Relaxed structures: NbMoCSi

Biaxial strain was applied to NbMoCSi in the (11-20) plane. Positive strain is tensile. The atoms and the rest of the lattice relaxed, so that the only stress is the imposed one.

NbMoCSi (R3m), unstable to distortion according to a learned potential, relaxed in r2SCAN (VASP):
{"group": "R3m", "cell": {"a": 3.129, "c": 19.283}, "sites": [["C", "3a", 0, 0, 0.2469], ["Mo", "3a", 0, 0, 0.5233], ["Nb", "3a", 0, 0, 0.9763], ["Si", "3a", 0, 0, 0.7535]]}

NbMoCSi (R3m), -1.2% biaxial strain in the (11-20) plane, relaxed in r2SCAN (VASP):
{"group": "Cm", "cell": {"a": 5.357, "b": 3.178, "c": 6.593, "beta": 105.71}, "sites": [["C", "2a", 0.2529, 0.5, 0.2588], ["Mo", "2a", 0.4761, 0, 0.4316], ["Nb", "2a", 0.0255, 0, 0.0703], ["Si", "2a", 0.2456, 0, 0.7394]]}

NbMoCSi (R3m), -1.2% biaxial strain in the (11-20) plane, relaxed in PBEsol (VASP):
{"group": "Cm", "cell": {"a": 5.275, "b": 3.129, "c": 6.651, "beta": 105.33}, "sites": [["C", "2a", 0.253, 0.5, 0.2592], ["Mo", "2a", 0.475, 0, 0.4303], ["Nb", "2a", 0.0257, 0, 0.0702], ["Si", "2a", 0.2463, 0, 0.7404]]}

NbMoCSi (R3m), -2.4% biaxial strain in the (11-20) plane, relaxed in r2SCAN (VASP):
{"group": "Cm", "cell": {"a": 5.292, "b": 3.228, "c": 6.513, "beta": 105.71}, "sites": [["C", "2a", 0.2527, 0.5, 0.2584], ["Mo", "2a", 0.4753, 0, 0.4327], ["Nb", "2a", 0.0271, 0, 0.0695], ["Si", "2a", 0.2449, 0, 0.7394]]}

NbMoCSi (R3m), -2.4% biaxial strain in the (11-20) plane, relaxed in PBEsol (VASP):
{"group": "Cm", "cell": {"a": 5.21, "b": 3.177, "c": 6.57, "beta": 105.33}, "sites": [["C", "2a", 0.2529, 0.5, 0.259], ["Mo", "2a", 0.4739, 0, 0.4313], ["Nb", "2a", 0.0275, 0, 0.0694], ["Si", "2a", 0.2457, 0, 0.7403]]}

NbMoCSi (R3m), -3.6% biaxial strain in the (11-20) plane, relaxed in r2SCAN (VASP):
{"group": "Cm", "cell": {"a": 5.227, "b": 3.281, "c": 6.433, "beta": 105.71}, "sites": [["C", "2a", 0.2527, 0.5, 0.2582], ["Mo", "2a", 0.4742, 0, 0.4336], ["Nb", "2a", 0.0287, 0, 0.0687], ["Si", "2a", 0.2444, 0, 0.7396]]}

NbMoCSi (R3m), -3.6% biaxial strain in the (11-20) plane, relaxed in PBEsol (VASP):
{"group": "Cm", "cell": {"a": 5.146, "b": 3.226, "c": 6.489, "beta": 105.33}, "sites": [["C", "2a", 0.2529, 0.5, 0.2588], ["Mo", "2a", 0.4727, 0, 0.4323], ["Nb", "2a", 0.029, 0, 0.0685], ["Si", "2a", 0.2453, 0, 0.7404]]}

NbMoCSi (R3m), -3.6% biaxial strain in the (11-20) plane, other dimensions held, relaxed in r2SCAN (VASP):
{"group": "Cm", "cell": {"a": 5.227, "b": 3.13, "c": 6.433, "beta": 105.71}, "sites": [["C", "2a", 0.2526, 0.5, 0.258], ["Mo", "2a", 0.4768, 0, 0.4358], ["Nb", "2a", 0.0248, 0, 0.066], ["Si", "2a", 0.2458, 0, 0.7402]]}

NbMoCSi (R3m), -3.6% biaxial strain in the (11-20) plane, other dimensions held, relaxed in PBEsol (VASP):
{"group": "Cm", "cell": {"a": 5.146, "b": 3.082, "c": 6.489, "beta": 105.33}, "sites": [["C", "2a", 0.2528, 0.5, 0.2585], ["Mo", "2a", 0.4756, 0, 0.4346], ["Nb", "2a", 0.0252, 0, 0.0659], ["Si", "2a", 0.2464, 0, 0.7409]]}
